Relaxed structures: Co2Ni2Cu

The outermost plane of Ni on both faces of a (10-10) film of Co2Ni2Cu was replaced by Pd, Ir or Pt. The film has 20 atoms in its cell. They relaxed, at the in-plane lattice that an earlier step gave it.

A (10-10) film of Co2Ni2Cu, about 8 Å thick (on the ordered crystal's own axes), spin-polarized, relaxed in PBEsol:
20
Lattice="2.4638 0 0 0 10.0294 0 0 0 20.8285" pbc="T T F"
Co 0 4.066 6.644
Ni 0 7.992 6.642
Cu 1.232 0.025 7.166
Ni 0 2.064 7.885
Co 0 5.994 7.888
Co 1.232 4.036 8.655
Ni 1.232 7.978 8.674
Cu 0 0.011 9.333
Ni 1.232 2.056 10.038
Co 1.232 5.984 10.032
Co 0 4.045 10.797
Ni 0 7.974 10.791
Cu 1.232 10.018 11.495
Ni 0 2.051 12.154
Co 0 5.993 12.173
Co 1.232 4.036 12.94
Ni 1.232 7.965 12.943
Cu 0 10.005 13.663
Ni 1.232 2.037 14.186
Co 1.232 5.964 14.185

A (10-10) film of Co2Ni2Cu, about 8 Å thick (on the ordered crystal's own axes), spin-polarized, relaxed in r2SCAN:
20
Lattice="2.4638 0 0 0 10.0294 0 0 0 20.8285" pbc="T T F"
Co 0 3.999 6.624
Ni 0 7.989 6.59
Cu 1.232 0.017 7.134
Co 0 5.978 7.813
Ni 0 2.03 7.893
Ni 1.232 7.971 8.631
Co 1.232 4.012 8.653
Cu 0 0.003 9.325
Co 1.232 5.982 10.006
Ni 1.232 2.043 10.067
Co 0 4.048 10.822
Ni 0 7.987 10.762
Cu 1.232 10.026 11.504
Ni 0 2.058 12.197
Co 0 6.017 12.176
Ni 1.232 7.999 12.935
Co 1.232 4.051 13.016
Cu 0 10.013 13.694
Ni 1.232 2.041 14.239
Co 1.232 6.03 14.205

A (10-10) film of Co2Ni2Cu, about 8 Å thick (on the ordered crystal's own axes), with Pd for the outermost Ni, spin-polarized, relaxed in PBEsol:
20
Lattice="2.4638 0 0 0 10.0294 0 0 0 20.5438" pbc="T T F"
Pd 0 7.952 6.251
Co 0 4.046 6.505
Cu 1.232 0.054 7.021
Ni 0 2.064 7.775
Co 0 5.964 7.764
Co 1.232 4.027 8.523
Ni 1.232 7.974 8.502
Cu 0 0.008 9.189
Ni 1.232 2.052 9.927
Co 1.232 5.985 9.887
Ni 0 7.978 10.617
Co 0 4.045 10.657
Cu 1.232 10.021 11.355
Ni 0 2.055 12.041
Co 0 6.002 12.021
Co 1.232 4.066 12.78
Ni 1.232 7.965 12.769
Cu 0 9.975 13.523
Co 1.232 5.983 14.038
Pd 1.232 2.078 14.293

A (10-10) film of Co2Ni2Cu, about 8 Å thick (on the ordered crystal's own axes), with Pd for the outermost Ni, spin-polarized, relaxed in r2SCAN:
20
Lattice="2.4638 0 0 0 10.0294 0 0 0 20.5438" pbc="T T F"
Pd 0 7.952 6.174
Co 0 3.981 6.489
Cu 1.232 0.041 6.992
Co 0 5.958 7.7
Ni 0 2.029 7.779
Ni 1.232 7.971 8.449
Co 1.232 4.003 8.52
Cu 0 0.002 9.182
Co 1.232 5.982 9.861
Ni 1.232 2.041 9.959
Ni 0 7.988 10.585
Co 0 4.048 10.683
Cu 1.232 10.027 11.362
Co 0 6.026 12.024
Ni 0 2.059 12.094
Co 1.232 4.072 12.844
Ni 1.232 8.001 12.765
Cu 0 9.988 13.551
Co 1.232 6.048 14.055
Pd 1.232 2.077 14.37

A (10-10) film of Co2Ni2Cu, about 8 Å thick (on the ordered crystal's own axes), with Ir for the outermost Ni, spin-polarized, relaxed in PBEsol:
20
Lattice="2.4638 0 0 0 10.0294 0 0 0 20.5438" pbc="T T F"
Ir 0 7.956 6.316
Co 0 4.039 6.501
Cu 1.232 0.059 6.988
Co 0 5.965 7.741
Ni 0 2.068 7.757
Co 1.232 4.027 8.52
Ni 1.232 7.977 8.516
Cu 0 0.012 9.186
Ni 1.232 2.052 9.909
Co 1.232 5.985 9.883
Ni 0 7.977 10.635
Co 0 4.044 10.661
Cu 1.232 10.017 11.357
Ni 0 2.052 12.027
Co 0 6.002 12.024
Co 1.232 4.064 12.803
Ni 1.232 7.961 12.787
Cu 0 9.97 13.556
Co 1.232 5.991 14.043
Ir 1.232 2.073 14.228

A (10-10) film of Co2Ni2Cu, about 8 Å thick (on the ordered crystal's own axes), with Ir for the outermost Ni, spin-polarized, relaxed in r2SCAN:
20
Lattice="2.4638 0 0 0 10.0294 0 0 0 20.5438" pbc="T T F"
Ir 0 7.966 6.238
Co 0 3.978 6.483
Cu 1.232 0.054 6.964
Co 0 5.959 7.673
Ni 0 2.041 7.769
Co 1.232 4.008 8.521
Ni 1.232 7.97 8.463
Cu 0 0.009 9.179
Ni 1.232 2.039 9.946
Co 1.232 5.984 9.858
Ni 0 7.991 10.598
Co 0 4.046 10.686
Cu 1.232 10.021 11.365
Co 0 6.022 12.023
Ni 0 2.06 12.081
Ni 1.232 7.989 12.775
Co 1.232 4.071 12.871
Cu 0 9.975 13.58
Co 1.232 6.051 14.061
Ir 1.232 2.064 14.305

A (10-10) film of Co2Ni2Cu, about 8 Å thick (on the ordered crystal's own axes), with Pt for the outermost Ni, spin-polarized, relaxed in PBEsol:
20
Lattice="2.4638 0 0 0 10.0294 0 0 0 20.5438" pbc="T T F"
Pt 0 7.966 6.266
Co 0 4.026 6.502
Cu 1.232 0.073 6.995
Co 0 5.955 7.743
Ni 0 2.064 7.778
Co 1.232 4.027 8.524
Ni 1.232 7.975 8.505
Cu 0 0.013 9.188
Ni 1.232 2.052 9.928
Co 1.232 5.983 9.881
Ni 0 7.977 10.616
Co 0 4.046 10.662
Cu 1.232 10.017 11.356
Ni 0 2.054 12.039
Co 0 6.002 12.02
Co 1.232 4.074 12.801
Ni 1.232 7.965 12.766
Cu 0 9.956 13.548
Co 1.232 6.003 14.042
Pt 1.232 2.064 14.277

A (10-10) film of Co2Ni2Cu, about 8 Å thick (on the ordered crystal's own axes), with Pt for the outermost Ni, spin-polarized, relaxed in r2SCAN:
20
Lattice="2.4638 0 0 0 10.0294 0 0 0 20.5438" pbc="T T F"
Pt 0 7.961 6.201
Co 0 3.957 6.487
Cu 1.232 0.06 6.971
Co 0 5.947 7.687
Ni 0 2.03 7.787
Co 1.232 4.006 8.521
Ni 1.232 7.972 8.459
Cu 0 0.006 9.182
Co 1.232 5.981 9.857
Ni 1.232 2.043 9.958
Ni 0 7.986 10.586
Co 0 4.049 10.687
Cu 1.232 10.023 11.362
Co 0 6.023 12.023
Ni 0 2.058 12.084
Ni 1.232 8 12.757
Co 1.232 4.082 12.857
Cu 0 9.969 13.572
Co 1.232 6.072 14.057
Pt 1.232 2.068 14.343
